CsZnBiBr6 (P312)

CsZnBiBr6 was built from CsCdBiBr6 (P312) by replacing Cd by Zn.

How was it computed?
Structure relaxed by r2SCAN in our DFT code. Also run on that structure: the hybrid HSE06 (VASP). Relaxed separately: PBEsol (VASP) and the machine-learned potential SevenNet-0.

Computing times, on virtual CPUs of a shared AMD EPYC server
Method | k-points | One run
r2SCAN (our DFT code) | 4×4×3 | 47 s on 1 CPU
PBEsol (VASP) | 4×4×3 | not given
r2SCAN+D3(BJ) (our DFT code) | 4×4×3 | 32 s on 1 CPU
HISS (our DFT code) | 2×2×2 | 35 s on 1 CPU
HSE06 (VASP) | 2×2×2 | not given
HSE06+BSE (VASP) | 4×4×3 | not given
SevenNet-0 | n/a | under 1 s on 1 CPU
One run is the wall time to compute the 9-atom cell from scratch, at fixed geometry with those k-points, plus any analysis of its bands, orbitals and charges, which differs between methods. The time of a method with +BSE in its name includes its semilocal bands and screening, but not the run whose gap it borrows.

Spin-orbit coupling is left out of the properties listed below, though the crystal holds Bi. The formation energy's elemental references include the Br2 molecule.

Where are the atoms?
{"space_group": "P312 (No. 149)", "abc_angstrom": [7.124, 7.124, 8.195], "angles": [90, 90, 120], "sites": [["Br", "6l", 0.6462, 0.0255, 0.309], ["Zn", "1f", 0.6667, 0.3333, 0.5], ["Cs", "1a", 0, 0, 0], ["Bi", "1d", 0.3333, 0.6667, 0.5]]}

Cs has 6 Br at 3.64 Å; Zn has 6 Br at 2.64 Å; Bi has 6 Br at 2.87 Å.

What does the calculation predict?
Property | Method and value
Band gap (eV) | r2SCAN gives 3.81, HSE06 gives 4.28, PBEsol gives 3.36
Formation energy (eV/atom) | r2SCAN gives −1.281, PBEsol gives −1.152, SevenNet-0 gives −1.159
Volume per atom (Å³) | r2SCAN gives 40.02, PBEsol gives 38.68, SevenNet-0 gives 41.09
Mean static permittivity | r2SCAN gives 10.8
Bulk modulus (GPa) | PBEsol gives 14, SevenNet-0 gives 12
Harmonic-mean electron mass (m_e) | r2SCAN gives 1.063, PBEsol gives 0.892
Mean electronic permittivity | r2SCAN gives 3.30, PBEsol gives 3.62

In r2SCAN the gap is indirect; the valence edge is mainly Br p; the conduction edge is mainly Bi p and Br p. Excitons were added by the Bethe-Salpeter equation (HSE06+BSE, in VASP), on PBEsol bands moved rigidly to the gap of HSE06. In tests, such excitons' binding energies lay up to 35% above those of published calculations. The ions are held still. In a polar crystal their screening weakens the real binding, at times severalfold if it is well under 1 eV. The equation's k-mesh and limited bands can put its refractive index 5% off, or 10% near the absorption edge. HSE06's gap is often 1 to 3 eV too narrow in a wide-gap crystal, and about 1 eV in a thin film, which puts the excitons too low by as much, and an index up to 15% too high. In HSE06+BSE, the lowest direct exciton's binding energy is 0.99 eV, the lowest bright exciton's energy is 3.43 eV and the mean refractive index at 589 nm is 2.20. The binding energy counts from the smallest direct gap, and that exciton is bright.

What is known of its stability?
At 0 K, r2SCAN finds no imaginary vibration at the zone centre, though PBEsol finds a vibration that is very soft or unstable.